Computed properties of Cd2N2SeS5 (P1)

This crystal was derived from CdPSe3 (R-3) by replacing P by N, then replacing 83.3% of the Se by S in an ordered pattern.

How was it computed?
Structure relaxed by r2SCAN+D3(BJ) in a DFT program. Relaxed separately: the hybrid HSE06+D3(BJ) and rVV10.

Computing times, on virtual CPUs of a shared AMD EPYC server
Method | k-points | One run
r2SCAN+D3(BJ) | 6×6×6 | 2.7 min on 1 CPU
rVV10 | 6×6×6 | 1.7 min on 1 CPU
r2SCAN | 6×6×6 | 4.4 min on 2 CPUs
HSE06+D3(BJ) | 6×6×6 | 1.7 min on 6 CPUs
One run is the wall time to compute the 10-atom cell from scratch, at fixed geometry with those k-points, plus any analysis of its bands, orbitals and charges, which differs between methods.

The formation energy's elemental references include the S8 molecule. HSE06+D3(BJ): In tests on layered crystals, this functional made a layer's own lattice about 1% too small, and put the layers about 3% too close. HSE06+D3(BJ) tends to make a metal's bands too wide and its moments too large, so a GGA is often nearer to measurement. The density of states is a broadened average over interpolated bands, and can be 20% or more from the value at the Fermi level itself.

Where are the atoms?
data_Cd2N2SeS5
_symmetry_space_group_name_H-M 'P1'
_symmetry_Int_Tables_number 1
_cell_length_a 5.835
_cell_length_b 5.849
_cell_length_c 7.15
_cell_angle_alpha 66.05
_cell_angle_beta 66.1
_cell_angle_gamma 60.09
loop_
_atom_site_label
_atom_site_fract_x
_atom_site_fract_y
_atom_site_fract_z
N1 0.5771 0.5717 0.2576
N2 0.4244 0.4187 0.7376
S1 0.1623 0.724 0.7665
S2 0.8383 0.2684 0.2326
S3 0.3528 0.1559 0.7649
Se1 0.6587 0.8616 0.2258
S4 0.7324 0.3482 0.7632
S5 0.266 0.6484 0.2392
Cd1 0.8082 0.8047 0.5875
Cd2 0.1798 0.1983 0.4252

What does the calculation predict?
Method | Formation energy (eV/atom) | Volume per atom (Å³) | Bulk modulus (GPa) | Density of states within 0.4 eV of E_F (states/eV per atom)
r2SCAN+D3(BJ) | 0.084 | 18.69 | n/a | 0.17
HSE06+D3(BJ) | 0.106 | 17.92 | n/a | 0.13
rVV10 | 0.093 | 19.53 | 41 | 0.19

It has no band gap in r2SCAN+D3(BJ), and the states at the Fermi level are mainly S p and N p. It has none in HSE06+D3(BJ) either.

What is known of its stability?
At 0 K, r2SCAN+D3(BJ) finds no imaginary vibration at the zone centre. In r2SCAN+D3(BJ) it is unstable against its elements.